Relaxed structures: GaAl4P3As2

One point defect at a time was put into GaAl4P3As2: As vacancy (next to 1 Al and 3 Ga); P-on-As antisite (next to 1 Al and 3 Ga). The perfect cell has 30 atoms. Its lattice was held, and the atoms relaxed.

GaAl4P3As2 (Cm), relaxed in PBEsol (VASP):
{"group": "Cm", "cell": {"a": 6.799, "b": 3.925, "c": 16.175, "beta": 98.05}, "sites": [["Al", "2a", 0.0022, 0, 0.0068], ["Al", "2a", 0.1978, 0, 0.5934], ["Al", "2a", 0.2993, 0.5, 0.3979], ["Al", "2a", 0.4007, 0, 0.2022], ["As", "2a", 0.0491, 0.5, 0.6472], ["As", "2a", 0.4513, 0.5, 0.8534], ["Ga", "2a", 0.1001, 0.5, 0.7999], ["P", "2a", 0.1484, 0, 0.4453], ["P", "2a", 0.2499, 0.5, 0.2497], ["P", "2a", 0.3513, 0, 0.0541]]}

A neutral As vacancy (next to 1 Al and 3 Ga) in GaAl4P3As2 (Cm), 30-atom cell, spin-polarized, relaxed in PBEsol (VASP):
29
Lattice="0 -6.7986 0 -5.8878 3.3993 0 1.9626 -1.1331 -16.0154" pbc="T T T"
Al 1.955 -1.128 -15.986
As 0.01 -4.525 -13.607
As -1.964 -1.146 -13.607
Ga -3.929 -2.605 -12.952
Ga 0.291 -2.093 -12.952
Ga -2.209 1.275 -12.933
As -3.926 -2.297 -10.457
As 0.026 -2.251 -10.457
As -1.982 1.144 -10.443
Al -1.958 -3.395 -9.561
Al -3.927 -0.006 -9.561
Al 0.003 -0.002 -9.547
P -1.955 -3.393 -7.161
P -3.927 -0.01 -7.161
P -0.009 0.005 -7.145
Al -0.001 -4.526 -6.365
Al -1.968 -1.135 -6.365
Al -3.922 2.264 -6.389
P -0.003 -4.517 -3.967
P -1.978 -1.138 -3.967
P -3.917 2.261 -3.982
Al -3.949 -2.278 -3.188
Al -0.001 -2.24 -3.188
Al -1.948 1.125 -3.189
P -3.947 -2.275 -0.785
P -0.004 -2.243 -0.785
P -1.953 1.128 -0.786
Al -1.967 -3.396 -0.029
Al -3.93 0.002 -0.029

A neutral P-on-As antisite (next to 1 Al and 3 Ga) in GaAl4P3As2 (Cm), 30-atom cell, relaxed in PBEsol (VASP):
30
Lattice="0 -6.7986 0 -5.8878 3.3993 0 1.9626 -1.1331 -16.0154" pbc="T T T"
As 0 -4.532 -13.666
As -1.963 -1.133 -13.666
P -3.925 2.266 -13.664
Ga -3.925 -2.324 -12.837
Ga 0.05 -2.237 -12.837
Ga -2.012 1.162 -12.837
As -3.926 -2.273 -10.386
As 0.006 -2.262 -10.386
As -1.968 1.136 -10.386
Al -1.96 -3.398 -9.517
Al -3.925 -0.003 -9.517
Al -0.002 0.001 -9.515
P -1.96 -3.398 -7.141
P -3.925 -0.003 -7.141
P -0.003 0.001 -7.137
Al 0 -4.531 -6.37
Al -1.964 -1.134 -6.37
Al -3.924 2.266 -6.376
P 0 -4.528 -3.993
P -1.967 -1.135 -3.993
P -3.921 2.264 -3.997
Al -3.931 -2.27 -3.226
Al 0.001 -2.259 -3.226
Al -1.957 1.13 -3.226
P -3.934 -2.272 -0.848
P 0 -2.255 -0.848
P -1.954 1.128 -0.847
Al -1.962 -3.399 -0.104
Al -3.925 0 -0.104
Al 0 0 -0.04
